Relaxed structures: Cs2HgF4

The amount of Rb in Cs2HgF4 was varied, by putting it in place of one Cs atom in cells of 35 and 14 atoms. In each cell the atoms and the lattice relaxed.

Rb substituting for Cs in Cs2HgF4 (I4/mmm), 10% Rb, relaxed in HSE06 (VASP):
{"group": "I4", "cell": {"a": 10.476, "c": 14.5}, "sites": [["Cs", "2a", 0, 0, 0.9565], ["Cs", "8c", 0.1001, 0.7015, 0.7436], ["Cs", "8c", 0.1009, 0.6997, 0.4559], ["F", "2a", 0, 0, 0.439], ["F", "2a", 0, 0, 0.7514], ["F", "4b", 0, 0.5, 0.0996], ["F", "8c", 0.098, 0.1956, 0.1053], ["F", "8c", 0.0981, 0.7031, 0.9464], ["F", "8c", 0.1002, 0.1994, 0.5976], ["F", "8c", 0.1017, 0.6985, 0.2553], ["Hg", "2a", 0, 0, 0.5954], ["Hg", "8c", 0.0997, 0.7003, 0.101], ["Rb", "2a", 0, 0, 0.2385]]}

Rb substituting for Cs in Cs2HgF4 (I4/mmm), 10% Rb, relaxed in PBEsol (Quantum ESPRESSO):
{"group": "I4", "cell": {"a": 10.411, "c": 14.167}, "sites": [["Cs", "2a", 0, 0, 0.9583], ["Cs", "8c", 0.0999, 0.7017, 0.7415], ["Cs", "8c", 0.1015, 0.6992, 0.4581], ["F", "2a", 0, 0, 0.4363], ["F", "2a", 0, 0, 0.7535], ["F", "4b", 0, 0.5, 0.0997], ["F", "8c", 0.0977, 0.195, 0.1055], ["F", "8c", 0.0978, 0.7028, 0.9439], ["F", "8c", 0.0998, 0.1996, 0.5974], ["F", "8c", 0.1025, 0.6979, 0.2577], ["Hg", "2a", 0, 0, 0.5949], ["Hg", "8c", 0.0998, 0.7003, 0.1009], ["Rb", "2a", 0, 0, 0.2375]]}

Rb substituting for Cs in Cs2HgF4 (I4/mmm), 10% Rb, relaxed in r2SCAN (VASP):
{"group": "I4", "cell": {"a": 10.38, "c": 14.457}, "sites": [["Cs", "2a", 0, 0, 0.9565], ["Cs", "8c", 0.1005, 0.7012, 0.7434], ["Cs", "8c", 0.1012, 0.6994, 0.4563], ["F", "2a", 0, 0, 0.4375], ["F", "2a", 0, 0, 0.7524], ["F", "4b", 0, 0.5, 0.1001], ["F", "8c", 0.0977, 0.195, 0.1049], ["F", "8c", 0.0984, 0.7021, 0.945], ["F", "8c", 0.0997, 0.1998, 0.5979], ["F", "8c", 0.1006, 0.7006, 0.2565], ["Hg", "2a", 0, 0, 0.5951], ["Hg", "8c", 0.0997, 0.7003, 0.1009], ["Rb", "2a", 0, 0, 0.2387]]}

Rb substituting for Cs in Cs2HgF4 (I4/mmm), 25% Rb, relaxed in HSE06 (VASP):
14
Lattice="4.6699 4.6699 0 4.6735 -4.6735 0 -2.335 -2.335 -7.199" pbc="T T T"
Hg 2.337 -2.337 -7.167
Cs 0 0 -5.131
Cs 4.672 -0.002 -5.104
F 2.335 2.335 -4.986
F 2.337 -2.337 -4.899
F 0 0 -2.254
F 4.672 -0.002 -2.219
Cs 2.335 2.335 -2.081
Rb 2.337 -2.337 -1.991
F 4.634 -2.333 -0.035
Hg 0 0 -0.022
F 2.341 -0.04 -0.035
F 7.003 0.036 -0.035
F 4.71 2.329 -0.035

Rb substituting for Cs in Cs2HgF4 (I4/mmm), 25% Rb, relaxed in PBEsol (Quantum ESPRESSO):
14
Lattice="4.6463 4.6463 0 4.648 -4.648 0 -2.3232 -2.3232 -7.0368" pbc="T T T"
Hg 2.324 -2.324 -6.995
Cs 0 0 -5.053
Cs 4.647 -0.001 -5.017
F 2.324 -2.324 -4.751
F 2.323 2.323 -4.841
F 0 0 -2.237
F 4.647 -0.001 -2.191
Cs 2.323 2.323 -2.002
Rb 2.324 -2.324 -1.925
F 4.603 -2.321 -0.037
Hg 0 0 -0.022
F 2.327 -0.045 -0.037
F 6.967 0.044 -0.037
F 4.692 2.319 -0.037

Rb substituting for Cs in Cs2HgF4 (I4/mmm), 25% Rb, relaxed in r2SCAN (VASP):
14
Lattice="4.6324 4.6324 0 4.6339 -4.6339 0 -2.3162 -2.3162 -7.1741" pbc="T T T"
Hg 2.317 -2.317 -7.127
Cs 0 0 -5.129
Cs 4.633 -0.001 -5.087
F 2.316 2.316 -4.956
F 2.317 -2.317 -4.85
F 0 0 -2.268
F 4.633 -0.001 -2.216
Cs 2.316 2.316 -2.071
Rb 2.317 -2.317 -1.976
F 4.584 -2.313 -0.041
Hg 0 0 -0.026
F 2.321 -0.049 -0.041
F 6.945 0.048 -0.041
F 4.682 2.311 -0.041
